Monoclinic CrMo3B4 from first principles

CrMo3B4 was derived from CrB (Cmcm) by replacing 75% of the Cr by Mo in an ordered pattern.

Method
The geometry is from r2SCAN (VASP, 520 eV cutoff) under symmetry constraints. Single-point runs followed with RPA@r2SCAN (VASP). Values from PBEsol (VASP) follow a separate relaxation.

Computing times, on virtual CPUs of a shared Intel Xeon server
Method | k-points | One run
r2SCAN (VASP) | 9×9×9 | not given
r2SCAN (GPAW) | 9×9×9 | 4.2 min on 8 CPUs
PBEsol (VASP) | 9×9×9 | not given
OFR2 (VASP) | 9×9×9 | not given
RPA@r2SCAN (VASP) | n/a | not given
PBEsol+DMFT (w2dynamics) | 8×8×8 | not given
One run is the wall time to compute the 8-atom cell from scratch, at fixed geometry with those k-points, plus any analysis of its bands, orbitals and charges, which differs between methods. The RPA's time for a cell covers about twenty starts of its program, on the primitive cell and several k-meshes, which count as one run. DMFT's k-points and times are for primitive cells, which can have fewer atoms, and one run covers its bands and all the iterations of its loop.

The properties listed below are for a state with no moment on Cr. The RPA's numerical error is about 5 meV per atom in a crystal with a clear gap and 15 in one without, or at times three times that, so it doesn't resolve smaller differences. Its formation energies count from magnetic elements whose own energies can be 0.1 to 0.2 eV per atom off. The density of states is a broadened average over interpolated bands, and can be 20% or more from the value at the Fermi level itself.

Structure
data_CrMo3B4
_symmetry_space_group_name_H-M 'Cm'
_symmetry_Int_Tables_number 8
_cell_length_a 6.2
_cell_length_b 6.089
_cell_length_c 4.461
_cell_angle_alpha 90
_cell_angle_beta 110.37
_cell_angle_gamma 90
loop_
_atom_site_label
_atom_site_fract_x
_atom_site_fract_y
_atom_site_fract_z
B1 0.3439 0.2512 0.8751
B2 0.9096 0 0.1196
B3 0.3986 0 0.113
Mo1 0.1985 0.2517 0.2925
Cr1 0.0552 0 0.7241
Mo2 0.552 0 0.7081

Properties
Method | Formation energy (eV/atom) | Volume per atom (Å³) | Density of states within 0.4 eV of E_F (states/eV per atom)
r2SCAN | −0.447 | 9.87 | 0.48
PBEsol | −0.529 | 9.73 | 0.52
RPA@r2SCAN | −0.477 | n/a | n/a

It has no band gap in r2SCAN, and the states at the Fermi level are mainly Mo d and Cr d. Dynamical mean-field theory (PBEsol+DMFT in w2dynamics; U = 4.5 eV and J = 0.7 eV on Cr d; U = 3.2 eV and J = 0.53 eV on Mo d) describes the paramagnet at 600 K. Such results depend on U and J. The paramagnet is a Fermi liquid. It has a mass enhancement of 1.2 and no large unscreened d moment.

Stability
At 0 K, the machine-learned potential PET-OMat-S finds no imaginary vibration in a supercell of 64 atoms. Its r2SCAN energy of mixing from CrB and MoB in the Cmcm structure is +30 meV/atom. In RPA@r2SCAN (VASP), at the r2SCAN geometry, this crystal's energy of mixing from CrB and MoB in the Cmcm structure is 16.9 meV/atom.